Relaxed structures: TaWNi12Ga2

In TaWNi12Ga2, every W atom was replaced by Si, V, Ge or Mo. Each began in the structure of TaWNi12Ga2, and the atoms and the lattice relaxed within its symmetry.

TaSiNi12Ga2 (I4/mmm), relaxed in PBEsol (VASP):
{"group": "I4/mmm", "cell": {"a": 5.032, "c": 13.985}, "sites": [["Ga", "4e", 0, 0, 0.2435], ["Ni", "4c", 0, 0.5, 0], ["Ni", "4d", 0, 0.5, 0.25], ["Ni", "16m", 0.2437, 0.2437, 0.376], ["Si", "2b", 0, 0, 0.5], ["Ta", "2a", 0, 0, 0]]}

TaVNi12Ga2 (I4/mmm), relaxed in PBEsol (VASP):
{"group": "I4/mmm", "cell": {"a": 5.031, "c": 14.096}, "sites": [["Ga", "4e", 0, 0, 0.2469], ["Ni", "4c", 0, 0.5, 0], ["Ni", "4d", 0, 0.5, 0.25], ["Ni", "16m", 0.245, 0.245, 0.3758], ["Ta", "2a", 0, 0, 0], ["V", "2b", 0, 0, 0.5]]}

TaGeNi12Ga2 (I4/mmm), relaxed in PBEsol (VASP):
{"group": "I4/mmm", "cell": {"a": 5.05, "c": 14.068}, "sites": [["Ga", "4e", 0, 0, 0.2451], ["Ge", "2b", 0, 0, 0.5], ["Ni", "4c", 0, 0.5, 0], ["Ni", "4d", 0, 0.5, 0.25], ["Ni", "16m", 0.2468, 0.2468, 0.3745], ["Ta", "2a", 0, 0, 0]]}

TaMoNi12Ga2 (I4/mmm), relaxed in PBEsol (VASP):
{"group": "I4/mmm", "cell": {"a": 5.051, "c": 14.204}, "sites": [["Ga", "4e", 0, 0, 0.2482], ["Mo", "2b", 0, 0, 0.5], ["Ni", "4c", 0, 0.5, 0], ["Ni", "4d", 0, 0.5, 0.25], ["Ni", "16m", 0.2472, 0.2472, 0.3746], ["Ta", "2a", 0, 0, 0]]}
